Relaxed structures: HfPtBi

One point defect at a time was put into HfPtBi: Hf-on-Bi antisite; Pt-on-Bi antisite; Hf interstitial. The perfect cell has 27 atoms. Its lattice was held, and the atoms relaxed.

A neutral Hf-on-Bi antisite in HfPtBi (I4mm), 27-atom cell, relaxed in PBE:
{"group": "I4mm", "cell": {"a": 10.245, "c": 11.727}, "sites": [["Bi", "8c", 0.1668, 0.1668, 0.838], ["Bi", "8d", 0, 0.3154, 0.3335], ["Hf", "2a", 0, 0, 0.3332], ["Hf", "2a", 0, 0, 0.6482], ["Hf", "8c", 0.1689, 0.1689, 0.1355], ["Hf", "8d", 0, 0.3315, 0.6369], ["Pt", "2a", 0, 0, 0.0351], ["Pt", "8c", 0.153, 0.153, 0.5233], ["Pt", "8d", 0, 0.3346, 0.0287]]}

A neutral Pt-on-Bi antisite in HfPtBi (I4mm), 27-atom cell, relaxed in PBE:
{"group": "I4mm", "cell": {"a": 10.245, "c": 11.727}, "sites": [["Bi", "8c", 0.1698, 0.1698, 0.8401], ["Bi", "8d", 0, 0.3155, 0.3421], ["Hf", "2a", 0, 0, 0.6457], ["Hf", "8c", 0.1637, 0.1637, 0.1332], ["Hf", "8d", 0, 0.3327, 0.6434], ["Pt", "2a", 0, 0, 0.0093], ["Pt", "2a", 0, 0, 0.2626], ["Pt", "8c", 0.1622, 0.1622, 0.532], ["Pt", "8d", 0, 0.3392, 0.0298]]}

A neutral Hf interstitial in HfPtBi (I4mm), 27-atom cell, relaxed in PBE:
28
Lattice="-5.1226 -5.1226 -5.8634 -5.1226 5.1226 5.8634 5.1226 5.1226 -5.8634" pbc="T T T"
Bi -1.704 1.753 -9.646
Bi 1.492 1.566 -9.449
Hf -3.508 -3.442 -7.442
Hf -3.508 0.037 -7.442
Hf -3.362 3.42 -7.295
Hf -0.166 3.42 -7.063
Pt -1.92 1.537 -5.925
Hf -1.971 -1.703 -5.129
Bi -3.349 3.42 -3.901
Bi -0.015 3.42 -3.938
Bi -6.827 -0.036 -3.782
Bi 0.107 6.757 -3.833
Bi -3.631 0.152 -3.585
Pt -6.643 3.42 -1.897
Hf -1.523 8.543 -1.831
Hf -1.667 1.768 -1.57
Hf -1.667 5.072 -1.57
Hf -4.944 1.604 -1.143
Hf -4.944 5.236 -1.143
Pt -3.15 -0.167 -0.319
Pt -0.029 0.055 -0.261
Pt -0.029 6.785 -0.261
Pt -3.15 7.007 -0.319
Pt 0.052 3.42 -0.186
Pt -7.043 0.18 -0.062
Pt -3.148 3.42 -0.078
Bi -1.559 8.543 1.382
Bi -5.016 5.206 2.031
